Relaxed structures: Mg2ScGa3O8

In Mg2ScGa3O8, one Ga atom in 6 (site 3 of 3) was replaced by Al, Ge or Pb. All runs used one cell of 28 atoms, in which the atoms and the lattice relaxed.

Al substituting for Ga (site 3 of 3) in Mg2ScGa3O8 (Cm), 1 in 6, relaxed in PBE (VASP):
28
Lattice="0.0004 6.539 -0.0004 0.6411 3.2699 -5.6292 -8.5078 -1.6353 -0.0024" pbc="T T T"
Ga -7.826 4.907 -5.62
Ga -7.828 8.172 -5.622
O -4.734 4.957 -5.308
O -4.733 8.121 -5.308
Mg -2.385 4.918 -5.039
Mg -2.386 8.16 -5.041
O -0.389 8.169 -4.85
O -0.395 4.911 -4.844
O -7.016 1.642 -3.747
O -7.013 4.897 -3.743
Ga -5.061 1.639 -3.435
Ga -5.061 4.899 -3.434
O -3.093 1.637 -3.175
O -3.096 4.901 -3.173
Sc -8.017 3.269 -2.784
Sc -8.025 6.539 -2.806
O -5.283 6.54 -2.486
O -5.281 3.268 -2.428
Mg -2.615 3.269 -2.175
Mg -2.616 6.539 -2.178
O -0.646 3.27 -1.929
O -0.647 6.539 -1.93
O -7.347 -0.001 -0.712
O -7.296 3.27 -0.714
Ga -5.397 0 -0.576
Al -5.39 3.269 -0.587
O -3.422 0 -0.404
O -3.474 3.269 -0.431

Ge substituting for Ga (site 3 of 3) in Mg2ScGa3O8 (Cm), 1 in 6, relaxed in PBE (VASP):
28
Lattice="-0.0013 6.6138 0.0013 0.6462 3.3056 -5.6909 -8.527 -1.6518 0.0039" pbc="T T T"
Ga -7.878 1.677 -5.666
Ga -7.875 4.944 -5.671
O -4.726 8.213 -5.355
O -4.706 5.011 -5.347
Mg -2.408 4.956 -5.077
Mg -2.359 8.271 -5.076
O -0.425 4.962 -4.885
O -0.361 8.265 -4.907
O -7.039 1.685 -3.786
O -7.037 4.932 -3.783
Ga -5.074 1.644 -3.459
Ga -5.078 4.971 -3.45
O -3.087 1.639 -3.206
O -3.088 4.976 -3.191
Sc -8.119 3.306 -2.86
Sc -7.988 6.616 -2.819
O -5.217 3.305 -2.462
O -5.368 6.617 -2.51
Mg -2.623 3.302 -2.22
Mg -2.596 6.62 -2.192
O -0.646 3.304 -1.956
O -0.627 6.616 -1.942
O -7.377 0.009 -0.69
O -7.306 3.294 -0.74
Ga -5.419 -0.001 -0.591
Ge -5.417 3.307 -0.602
O -3.433 -0.004 -0.414
O -3.445 3.312 -0.421

Pb substituting for Ga (site 3 of 3) in Mg2ScGa3O8 (Cm), 1 in 6, spin-polarized, relaxed in PBE (VASP):
28
Lattice="0.0058 6.8078 0.0247 0.6307 3.383 -5.725 -8.6581 -1.7096 -0.0447" pbc="T T T"
Ga 0.39 10.026 -5.684
O -4.683 4.931 -5.283
O -4.696 8.736 -5.244
Mg -2.394 5.044 -5.102
O -0.335 5 -4.988
Mg -2.539 8.598 -5.028
O -0.642 8.811 -4.643
O -7.254 5.104 -3.971
O -7.142 1.608 -3.856
Ga -5.204 1.691 -3.477
Ga -5.108 5.062 -3.492
O -3.099 5.029 -3.161
O -3.244 1.749 -3.095
Sc -8.093 3.335 -2.975
Sc -8.234 6.765 -2.946
O -5.667 3.422 -2.749
O -5.245 6.73 -2.62
Mg -2.666 6.793 -2.253
Mg -2.553 3.386 -2.153
O -0.608 3.345 -1.948
O -0.655 6.807 -1.938
O -7.316 0.121 -0.953
Ga -5.416 0.036 -0.694
O -7.79 3.34 -0.72
Pb -5.563 3.455 -0.551
O -3.418 0.036 -0.485
O -3.269 3.445 -0.293
Ga -8.482 1.43 -0.144
